Relaxed structures: AgCu3Ni2Sn2

Superlattices of AgCu3Ni2Sn2 and AgCu3Ni2Al2 were built with (001) interfaces. Each has n planes of Sn and then n of Al, and n was varied. Indices refer to the conventional cell of the ordered crystal (Pmm2). On the tetragonal axes of the simpler crystal in which Ni and Cu aren't told apart, (001) is of the type {001}. Each stands free: its atoms and lattice relaxed, so the two kinds of layer share one in-plane lattice. The two pure crystals are given unstrained, in the same structure.

AgCu3Ni2AlSn (Pmm2), 1 + 1 superlattice, relaxed in PBEsol (VASP):
{"group": "Pmm2", "cell": {"a": 3.708, "b": 3.742, "c": 7.577}, "sites": [["Ag", "1d", 0.5, 0.5, 0.9994], ["Al", "1a", 0, 0, 0.012], ["Cu", "1b", 0, 0.5, 0.7502], ["Cu", "1c", 0.5, 0, 0.2479], ["Cu", "1c", 0.5, 0, 0.7496], ["Ni", "1a", 0, 0, 0.4982], ["Ni", "1b", 0, 0.5, 0.2496], ["Sn", "1d", 0.5, 0.5, 0.4931]]}

AgCu3Ni2AlSn (Pmm2), 2 + 2 superlattice, relaxed in r2SCAN (VASP):
{"group": "Pmm2", "cell": {"a": 3.878, "b": 3.89, "c": 14.198}, "sites": [["Ag", "1d", 0.5, 0.5, 0.0095], ["Ag", "1d", 0.5, 0.5, 0.4889], ["Al", "1a", 0, 0, 0.0134], ["Al", "1d", 0.5, 0.5, 0.2404], ["Cu", "1b", 0, 0.5, 0.3531], ["Cu", "1b", 0, 0.5, 0.8831], ["Cu", "1c", 0.5, 0, 0.1326], ["Cu", "1c", 0.5, 0, 0.3538], ["Cu", "1c", 0.5, 0, 0.6298], ["Cu", "1c", 0.5, 0, 0.8829], ["Ni", "1a", 0, 0, 0.2401], ["Ni", "1a", 0, 0, 0.7578], ["Ni", "1b", 0, 0.5, 0.1344], ["Ni", "1b", 0, 0.5, 0.629], ["Sn", "1a", 0, 0, 0.4985], ["Sn", "1d", 0.5, 0.5, 0.7527]]}

AgCu3Ni2AlSn (Pmm2), 2 + 2 superlattice, relaxed in PBEsol (VASP):
{"group": "Pmm2", "cell": {"a": 3.843, "b": 3.854, "c": 14.265}, "sites": [["Ag", "1d", 0.5, 0.5, 0.009], ["Ag", "1d", 0.5, 0.5, 0.4898], ["Al", "1a", 0, 0, 0.0126], ["Al", "1d", 0.5, 0.5, 0.2409], ["Cu", "1b", 0, 0.5, 0.3545], ["Cu", "1b", 0, 0.5, 0.8826], ["Cu", "1c", 0.5, 0, 0.1321], ["Cu", "1c", 0.5, 0, 0.3551], ["Cu", "1c", 0.5, 0, 0.6296], ["Cu", "1c", 0.5, 0, 0.8824], ["Ni", "1a", 0, 0, 0.2404], ["Ni", "1a", 0, 0, 0.7574], ["Ni", "1b", 0, 0.5, 0.1338], ["Ni", "1b", 0, 0.5, 0.6287], ["Sn", "1a", 0, 0, 0.4987], ["Sn", "1d", 0.5, 0.5, 0.7525]]}

AgCu3Ni2Al2 (Pmm2), relaxed in PBEsol (VASP):
{"group": "Pmm2", "cell": {"a": 3.679, "b": 3.694, "c": 7.264}, "sites": [["Ag", "1d", 0.5, 0.5, 0.9996], ["Al", "1a", 0, 0, 0.012], ["Al", "1d", 0.5, 0.5, 0.4932], ["Cu", "1b", 0, 0.5, 0.7366], ["Cu", "1c", 0.5, 0, 0.2618], ["Cu", "1c", 0.5, 0, 0.7367], ["Ni", "1a", 0, 0, 0.4971], ["Ni", "1b", 0, 0.5, 0.2631]]}
